Relaxed structures: SrCu2O2

Biaxial strain was applied to SrCu2O2 in the (001) plane. Positive strain is tensile. The atoms and the rest of the lattice relaxed, so that the only stress is the imposed one.

SrCu2O2 (I41/amd), +0.5% biaxial strain in the (001) plane, relaxed in r2SCAN (VASP):
{"group": "I4_1/amd", "origin": 2, "cell": {"a": 5.484, "c": 9.81}, "sites": [["Cu", "8c", 0, 0, 0], ["O", "8e", 0, 0.25, 0.1251], ["Sr", "4b", 0, 0.25, 0.375]]}

SrCu2O2 (I41/amd), +0.5% biaxial strain in the (001) plane, relaxed in PBEsol (VASP):
{"group": "I4_1/amd", "origin": 2, "cell": {"a": 5.446, "c": 9.746}, "sites": [["Cu", "8c", 0, 0, 0], ["O", "8e", 0, 0.25, 0.1258], ["Sr", "4b", 0, 0.25, 0.375]]}

SrCu2O2 (I41/amd), +1% biaxial strain in the (001) plane, relaxed in r2SCAN (VASP):
{"group": "I4_1/amd", "origin": 2, "cell": {"a": 5.511, "c": 9.777}, "sites": [["Cu", "8c", 0, 0, 0], ["O", "8e", 0, 0.25, 0.1247], ["Sr", "4b", 0, 0.25, 0.375]]}

SrCu2O2 (I41/amd), +1% biaxial strain in the (001) plane, relaxed in PBEsol (VASP):
{"group": "I4_1/amd", "origin": 2, "cell": {"a": 5.473, "c": 9.713}, "sites": [["Cu", "8c", 0, 0, 0], ["O", "8e", 0, 0.25, 0.1253], ["Sr", "4b", 0, 0.25, 0.375]]}

SrCu2O2 (I41/amd), +1.5% biaxial strain in the (001) plane, relaxed in r2SCAN (VASP):
{"group": "I4_1/amd", "origin": 2, "cell": {"a": 5.538, "c": 9.744}, "sites": [["Cu", "8c", 0, 0, 0], ["O", "8e", 0, 0.25, 0.1242], ["Sr", "4b", 0, 0.25, 0.375]]}

SrCu2O2 (I41/amd), +1.5% biaxial strain in the (001) plane, relaxed in PBEsol (VASP):
{"group": "I4_1/amd", "origin": 2, "cell": {"a": 5.5, "c": 9.68}, "sites": [["Cu", "8c", 0, 0, 0], ["O", "8e", 0, 0.25, 0.1249], ["Sr", "4b", 0, 0.25, 0.375]]}

SrCu2O2 (I41/amd), +1.5% biaxial strain in the (001) plane, other dimensions held, relaxed in r2SCAN (VASP):
{"group": "I4_1/amd", "origin": 2, "cell": {"a": 5.538, "c": 9.843}, "sites": [["Cu", "8c", 0, 0, 0], ["O", "8e", 0, 0.25, 0.1239], ["Sr", "4b", 0, 0.25, 0.375]]}

SrCu2O2 (I41/amd), +1.5% biaxial strain in the (001) plane, other dimensions held, relaxed in PBEsol (VASP):
{"group": "I4_1/amd", "origin": 2, "cell": {"a": 5.5, "c": 9.779}, "sites": [["Cu", "8c", 0, 0, 0], ["O", "8e", 0, 0.25, 0.1245], ["Sr", "4b", 0, 0.25, 0.375]]}
